Relaxed structures: Hf2TiTe6

In Hf2TiTe6, every Hf atom was replaced by Zr, Mo or Sn. Each began in the structure of Hf2TiTe6, and the atoms and the lattice relaxed within its symmetry.

Hf2TiTe6 (R-3), relaxed in optB88-vdW (CP2K):
{"group": "R-3", "cell": {"a": 6.842, "c": 20.479}, "sites": [["Hf", "6c", 0, 0, 0.3332], ["Te", "18f", 0.0003, 0.3256, 0.0851], ["Ti", "3a", 0, 0, 0]]}

Zr2TiTe6 (R-3), relaxed in rVV10 (our DFT code):
{"group": "R-3", "cell": {"a": 6.861, "c": 20.059}, "sites": [["Te", "18f", 0.0004, 0.6772, 0.0884], ["Ti", "3a", 0, 0, 0], ["Zr", "6c", 0, 0, 0.3332]]}

Mo2TiTe6 (R-3), relaxed in rVV10 (our DFT code):
{"group": "R-3", "cell": {"a": 6.338, "c": 20.965}, "sites": [["Mo", "6c", 0, 0, 0.3333], ["Te", "18f", 0.0001, 0.6692, 0.0864], ["Ti", "3a", 0, 0, 0]]}

Sn2TiTe6 (R-3), relaxed in r2SCAN+rVV10 (our DFT code):
{"group": "R-3", "cell": {"a": 7.197, "c": 18.393}, "sites": [["Sn", "6c", 0, 0, 0.3343], ["Te", "18f", 0.0015, 0.6895, 0.9106], ["Ti", "3a", 0, 0, 0]]}

Sn2TiTe6 (R-3), relaxed in rVV10 (our DFT code) (doubtful: it relaxed to a cell whose proportions differ from the given one's by over 8%):
{"group": "R-3", "cell": {"a": 7.478, "c": 17.693}, "sites": [["Sn", "6c", 0, 0, 0.3344], ["Te", "18f", 0.0007, 0.3029, 0.9065], ["Ti", "3a", 0, 0, 0]]}

Sn2TiTe6 (R-3), relaxed in optB88-vdW (CP2K):
{"group": "R-3", "cell": {"a": 7.481, "c": 17.89}, "sites": [["Sn", "6c", 0, 0, 0.334], ["Te", "18f", 0.0006, 0.3015, 0.9076], ["Ti", "3a", 0, 0, 0]]}

Mo2TiTe6 (R-3), held on the lattice of Hf2TiTe6, spin-polarized, relaxed in r2SCAN+rVV10 (our DFT code):
{"group": "R-3", "cell": {"a": 6.777, "c": 20.152}, "sites": [["Mo", "6c", 0, 0, 0.3331], ["Te", "18f", 0, 0.3336, 0.251], ["Ti", "3a", 0, 0, 0]]}

Mo2TiTe6 (R-3), held on the lattice of Hf2TiTe6, spin-polarized, relaxed in rVV10 (our DFT code):
{"group": "R-3", "cell": {"a": 6.852, "c": 20.097}, "sites": [["Mo", "6c", 0, 0, 0.3331], ["Te", "18f", 0.0002, 0.333, 0.4173], ["Ti", "3a", 0, 0, 0]]}
